Relaxed structures: BiSb

Films of BiSb with (11-20) faces were cut to different thicknesses. Each has the bulk's composition, and bare surfaces. The in-plane lattice was held at the bulk's, and all atoms relaxed.

The (11-20) surface of BiSb (R3m), 4.4 Å film, relaxed in LDA (VASP):
4
Lattice="6.3278 0.0035 0 -0.1786 4.5328 0 0 0 15.2048" pbc="T T F"
Sb 4.658 0.003 6.405
Bi 1.491 4.533 6.921
Bi 4.744 2.268 8.284
Sb 1.405 2.268 8.8

The (11-20) surface of BiSb (R3m), 6.6 Å film, relaxed in LDA (VASP):
6
Lattice="6.3278 0.0035 0 -0.1786 4.5328 0 0 0 17.4095" pbc="T T F"
Sb 4.558 0.065 6.607
Bi 1.632 4.473 6.635
Sb 1.388 2.21 8.705
Bi 4.68 2.323 8.705
Sb 4.558 0.065 10.803
Bi 1.632 4.473 10.774

The (11-20) surface of BiSb (R3m), 8.8 Å film, relaxed in LDA (VASP):
8
Lattice="6.3278 0.0035 0 -0.1786 4.5328 0 0 0 19.6143" pbc="T T F"
Sb 4.634 0.006 6.309
Bi 1.539 4.531 6.932
Bi 4.743 2.269 8.222
Sb 1.382 2.267 8.825
Sb 4.456 4.535 10.789
Bi 1.669 0.001 11.392
Bi 4.792 2.266 12.682
Sb 1.381 2.271 13.305

The (11-20) surface of BiSb (R3m), 11.0 Å film, relaxed in LDA (VASP):
10
Lattice="6.3278 0.0035 0 -0.1786 4.5328 0 0 0 21.8191" pbc="T T F"
Sb 4.594 0.06 6.625
Bi 1.582 4.478 6.675
Bi 4.715 2.317 8.634
Sb 1.395 2.22 8.666
Sb 4.58 0.061 10.91
Bi 1.593 4.47 10.91
Sb 1.395 2.22 13.153
Bi 4.715 2.317 13.185
Bi 1.582 4.478 15.144
Sb 4.594 0.06 15.194
